Relaxed structures: AlNbO4

In AlNbO4, one Al atom in 6 was replaced by Cd or Sn. All runs used one cell of 36 atoms, in which the atoms and the lattice relaxed.

Cd substituting for Al in AlNbO4 (C2/m), 1 in 6, spin-polarized, relaxed in HSE06:
36
Lattice="2.0029 -3.784 -6.2573 -4.1735 1.8803 -6.2621 6.1844 5.6729 0.0164" pbc="T T T"
O 1.652 1.909 -10.656
Cd -0.447 -1.888 -10.61
O 0.183 0.095 -10.16
O 3.702 3.766 -10.08
O 2.075 0.054 -8.46
O -0.23 1.92 -8.494
O -0.069 -1.915 -8.301
O 1.933 3.785 -8.301
O -1.773 -0.073 -8.169
Al 0.206 0.078 -8.247
Al 0.1 3.779 -8.203
Nb -2.342 1.852 -8.09
O 4.383 1.925 -8.09
Nb 3.847 0.019 -7.891
Nb 3.709 3.776 -7.87
O 0.288 -0.007 -6.421
O -2.65 1.834 -6.389
O 6.554 1.872 -6.442
O 0.203 3.794 -6.343
O 3.756 0.01 -6.105
O 3.69 3.78 -6.077
Nb 6.267 1.894 -4.665
Nb 0.215 -0.014 -4.621
Nb 0.226 3.786 -4.562
O 5.816 3.764 -4.452
O -0.059 1.876 -4.395
Al 3.889 0.023 -4.246
Al 3.849 3.764 -4.229
O 2.022 -0.089 -4.073
O 4.223 1.898 -4.001
O 2.005 3.862 -3.974
O 4.319 5.562 -3.932
O 0.048 -0.083 -2.388
O 3.941 3.754 -2.206
Al 4.394 5.572 -2.012
O 2.323 1.908 -1.9

Cd substituting for Al in AlNbO4 (C2/m), 1 in 6, spin-polarized, relaxed in PBEsol:
36
Lattice="2.0164 -3.7904 -6.2431 -4.1755 1.8904 -6.2437 6.1967 5.6859 0.005" pbc="T T T"
O 1.66 1.907 -10.619
Cd -0.391 -1.894 -10.536
O 0.179 0.104 -10.172
O 3.749 3.781 -10.085
O 2.077 0.017 -8.469
O -0.211 1.91 -8.477
O 1.967 3.799 -8.357
O -0.157 -1.91 -8.34
Al 0.193 0.017 -8.232
Al 0.129 3.794 -8.205
O -1.787 -0.042 -8.138
Nb -2.333 1.873 -8.053
O 4.39 1.915 -8.087
Nb 3.864 0.016 -7.893
Nb 3.769 3.789 -7.88
O 0.307 -0.008 -6.404
O 6.554 1.873 -6.41
O 0.24 3.816 -6.354
O -2.59 1.876 -6.313
O 3.757 0.01 -6.092
O 3.709 3.782 -6.074
Nb 0.225 -0.012 -4.599
Nb 6.281 1.898 -4.619
Nb 0.238 3.801 -4.557
O -0.038 1.888 -4.394
O 5.826 3.784 -4.425
Al 3.892 0.03 -4.239
Al 3.858 3.762 -4.227
O 2.031 -0.092 -4.041
O 4.214 1.9 -3.993
O 2.019 3.879 -3.97
O 4.332 5.573 -3.953
O 0.041 -0.035 -2.352
O 3.961 3.782 -2.216
Al 4.375 5.652 -1.993
O 2.348 1.91 -1.908

Cd substituting for Al in AlNbO4 (C2/m), 1 in 6, spin-polarized, relaxed in r2SCAN:
36
Lattice="2.017 -3.7902 -6.2622 -4.17 1.8884 -6.2596 6.1928 5.6849 0.0035" pbc="T T T"
O 1.662 1.909 -10.651
Cd -0.393 -1.895 -10.564
O 0.181 0.106 -10.19
O 3.738 3.781 -10.113
O 2.08 0.027 -8.486
O -0.207 1.914 -8.499
O -0.124 -1.912 -8.365
O 1.959 3.796 -8.353
Al 0.203 0.031 -8.258
O -1.776 -0.049 -8.158
Al 0.127 3.792 -8.226
Nb -2.334 1.868 -8.065
O 4.396 1.918 -8.11
Nb 3.862 0.017 -7.902
Nb 3.754 3.787 -7.889
O 0.312 -0.011 -6.431
O 6.561 1.871 -6.45
O 0.23 3.816 -6.373
O -2.602 1.868 -6.332
O 3.761 0.013 -6.103
O 3.711 3.779 -6.083
Nb 6.28 1.897 -4.661
Nb 0.234 -0.015 -4.626
Nb 0.242 3.801 -4.579
O -0.039 1.885 -4.41
O 5.823 3.78 -4.444
Al 3.893 0.03 -4.248
Al 3.857 3.761 -4.237
O 2.037 -0.093 -4.059
O 4.214 1.9 -4.005
O 2.022 3.877 -3.987
O 4.325 5.567 -3.96
O 0.041 -0.047 -2.365
O 3.96 3.776 -2.225
Al 4.383 5.636 -2.011
O 2.344 1.91 -1.91

Cd substituting for Al in AlNbO4 (C2/m), 1 in 6, spin-polarized, relaxed in r2SCAN+D3(BJ)-ATM:
36
Lattice="2.0118 -3.7847 -6.251 -4.1637 1.8853 -6.2495 6.1812 5.6762 0.0052" pbc="T T T"
O 1.658 1.906 -10.631
Cd -0.39 -1.891 -10.546
O 0.178 0.107 -10.174
O 3.733 3.776 -10.094
O 2.072 0.029 -8.472
O -0.208 1.91 -8.481
O -0.123 -1.908 -8.35
O 1.953 3.789 -8.344
Al 0.201 0.031 -8.244
Al 0.124 3.786 -8.213
O -1.774 -0.049 -8.143
O 4.388 1.915 -8.095
Nb -2.333 1.865 -8.049
Nb 3.852 0.017 -7.887
Nb 3.746 3.78 -7.875
O 0.311 -0.011 -6.422
O 6.551 1.868 -6.439
O 0.23 3.81 -6.365
O -2.614 1.863 -6.319
O 3.75 0.014 -6.089
O 3.699 3.771 -6.07
Nb 6.27 1.894 -4.651
Nb 0.233 -0.016 -4.618
Nb 0.242 3.796 -4.572
O -0.038 1.882 -4.401
O 5.81 3.774 -4.435
Al 3.884 0.031 -4.239
Al 3.849 3.755 -4.228
O 2.034 -0.095 -4.049
O 4.203 1.896 -3.997
O 2.019 3.873 -3.977
O 4.315 5.558 -3.954
O 0.039 -0.048 -2.363
O 3.954 3.769 -2.218
Al 4.374 5.628 -2.007
O 2.337 1.907 -1.905

Sn substituting for Al in AlNbO4 (C2/m), 1 in 6, spin-polarized, relaxed in HSE06:
36
Lattice="1.9781 -3.7945 -6.2208 -4.1348 1.8851 -6.2295 6.1387 5.7074 0.0148" pbc="T T T"
O 1.62 1.901 -10.582
Sn -0.341 -1.889 -10.521
O 0.076 0.072 -10.183
O 3.849 3.78 -10.127
O 2.042 0.025 -8.473
O -0.215 -1.916 -8.418
O -0.192 1.905 -8.431
O 2.008 3.779 -8.403
Al 0.177 0.04 -8.206
Al 0.158 3.785 -8.183
O -1.799 -0.031 -8.08
O 4.336 1.912 -8.039
Nb 3.802 0.01 -7.84
Nb 3.774 3.805 -7.819
O 0.334 -0.041 -6.418
O 6.441 1.877 -6.357
O 0.325 3.849 -6.349
O -2.523 1.886 -6.244
O 3.663 0.025 -6.059
O 3.681 3.788 -6.04
Nb 0.145 -0.05 -4.646
Nb 6.235 1.898 -4.581
Nb 0.258 3.839 -4.565
O -0.24 1.973 -4.388
O 5.759 3.718 -4.329
Al 3.805 0.044 -4.202
Al 3.843 3.757 -4.186
O 4.18 1.891 -3.959
O 2.011 3.838 -3.959
O 4.217 5.634 -3.992
O 2.012 0.005 -3.887
O -0.001 -0.012 -2.307
O 3.925 3.797 -2.21
Al 4.308 5.663 -1.961
Nb 1.8 0.004 -1.84
O 2.339 1.922 -1.827

Sn substituting for Al in AlNbO4 (C2/m), 1 in 6, spin-polarized, relaxed in PBEsol:
36
Lattice="2.0134 -3.7972 -6.2459 -4.1168 1.8934 -6.2297 6.134 5.6947 -0.0111" pbc="T T T"
O 1.662 1.89 -10.608
Sn -0.342 -1.895 -10.531
O 0.107 0.065 -10.217
O 3.853 3.773 -10.126
O 2.076 0.007 -8.523
O -0.165 1.906 -8.484
O -0.154 -1.91 -8.423
O 2.021 3.789 -8.437
Al 0.224 0.03 -8.221
Al 0.187 3.795 -8.199
O -1.742 -0.022 -8.095
O 4.389 1.902 -8.09
Nb -2.283 1.888 -8.044
Nb 3.859 0.004 -7.886
Nb 3.808 3.793 -7.871
O 0.384 -0.009 -6.41
O 6.506 1.876 -6.404
O 0.315 3.818 -6.368
O -2.556 1.879 -6.231
O 3.691 0.016 -6.086
O 3.722 3.776 -6.061
Nb 0.19 -0.036 -4.621
Nb 6.213 1.895 -4.625
Nb 0.242 3.832 -4.56
O -0.253 1.911 -4.406
O 5.831 3.784 -4.361
Al 3.833 0.03 -4.244
Al 3.842 3.763 -4.224
O 1.995 -0.02 -3.972
O 4.188 1.899 -4.006
O 2.012 3.827 -3.976
O 4.228 5.624 -4.018
O 0.029 -0.003 -2.334
O 3.954 3.791 -2.241
Al 4.331 5.659 -1.978
O 2.354 1.909 -1.878

Sn substituting for Al in AlNbO4 (C2/m), 1 in 6, spin-polarized, relaxed in r2SCAN:
36
Lattice="1.992 -3.7977 -6.2486 -4.1352 1.8877 -6.2488 6.1474 5.7071 0.0071" pbc="T T T"
Sn -0.336 -1.894 -10.555
O 1.631 1.9 -10.626
O 0.079 0.071 -10.224
O 3.862 3.78 -10.162
O 2.049 0.018 -8.516
O -0.179 1.906 -8.476
O -0.187 -1.918 -8.448
O 2.011 3.783 -8.441
Al 0.189 0.035 -8.243
Al 0.167 3.791 -8.218
O -1.777 -0.036 -8.106
Nb -2.329 1.89 -8.086
O 4.363 1.911 -8.082
Nb 3.818 0.008 -7.87
Nb 3.786 3.803 -7.849
O 0.356 -0.034 -6.445
O 6.468 1.879 -6.401
O 0.326 3.842 -6.385
O -2.533 1.888 -6.25
O 3.671 0.026 -6.075
O 3.693 3.783 -6.055
Nb 0.168 -0.049 -4.664
Nb 6.248 1.898 -4.612
Nb 0.261 3.838 -4.585
O -0.242 1.952 -4.407
O 5.78 3.738 -4.353
Al 3.819 0.041 -4.223
Al 3.851 3.761 -4.204
O 4.184 1.895 -3.983
O 2.021 3.838 -3.975
O 4.226 5.632 -4.016
O 2.008 -0.004 -3.923
O -0.001 -0.011 -2.323
O 3.946 3.799 -2.227
Al 4.322 5.664 -1.974
O 2.354 1.926 -1.844

Sn substituting for Al in AlNbO4 (C2/m), 1 in 6, spin-polarized, relaxed in r2SCAN+D3(BJ)-ATM:
36
Lattice="1.9895 -3.7915 -6.2403 -4.1259 1.8836 -6.2386 6.1367 5.6982 0.0059" pbc="T T T"
O 1.631 1.895 -10.61
Sn -0.334 -1.891 -10.54
O 0.08 0.07 -10.212
O 3.858 3.774 -10.145
O 2.046 0.018 -8.506
O -0.174 1.902 -8.463
O -0.182 -1.915 -8.435
O 2.009 3.777 -8.432
Al 0.192 0.033 -8.232
Al 0.169 3.784 -8.206
O -1.77 -0.036 -8.094
Nb -2.322 1.886 -8.074
O 4.358 1.908 -8.071
Nb 3.813 0.009 -7.859
Nb 3.781 3.797 -7.838
O 0.362 -0.036 -6.437
O 6.462 1.876 -6.395
O 0.33 3.834 -6.377
O -2.534 1.883 -6.24
O 3.663 0.028 -6.065
O 3.685 3.775 -6.044
Nb 0.169 -0.05 -4.658
Nb 6.237 1.895 -4.608
Nb 0.262 3.831 -4.579
O -0.239 1.946 -4.4
O 5.771 3.734 -4.346
Al 3.813 0.041 -4.218
Al 3.845 3.756 -4.198
O 4.174 1.892 -3.979
O 2.019 3.832 -3.967
O 4.217 5.622 -4.012
O 2.005 -0.003 -3.917
O -0.001 -0.012 -2.323
O 3.942 3.793 -2.223
Al 4.317 5.655 -1.972
O 2.35 1.923 -1.841
